Relaxed structures: FeNiB2

Biaxial strain was applied to FeNiB2 in the (001) plane. Positive strain is tensile. Indices refer to the conventional cell of the ordered crystal (Amm2). The atoms and the rest of the lattice relaxed, so that the only stress is the imposed one.

FeNiB2 (Amm2), -1% biaxial strain in the (001) plane, spin-polarized, relaxed in PBEsol (VASP):
{"group": "Amm2", "cell": {"a": 2.961, "b": 2.826, "c": 7.329}, "sites": [["B", "2a", 0, 0, 0.4288], ["B", "2b", 0.5, 0, 0.5728], ["Fe", "2a", 0, 0, 0.1417], ["Ni", "2b", 0.5, 0, 0.8567]]}

FeNiB2 (Amm2), -1.5% biaxial strain in the (001) plane, spin-polarized, relaxed in PBEsol (VASP):
{"group": "Amm2", "cell": {"a": 2.946, "b": 2.812, "c": 7.36}, "sites": [["B", "2a", 0, 0, 0.4288], ["B", "2b", 0.5, 0, 0.5729], ["Fe", "2a", 0, 0, 0.1418], ["Ni", "2b", 0.5, 0, 0.8566]]}

FeNiB2 (Amm2), -1.5% biaxial strain in the (001) plane, other dimensions held, spin-polarized, relaxed in PBEsol (VASP):
{"group": "Amm2", "cell": {"a": 2.946, "b": 2.812, "c": 7.271}, "sites": [["B", "2a", 0, 0, 0.4285], ["B", "2b", 0.5, 0, 0.573], ["Fe", "2a", 0, 0, 0.1418], ["Ni", "2b", 0.5, 0, 0.8566]]}
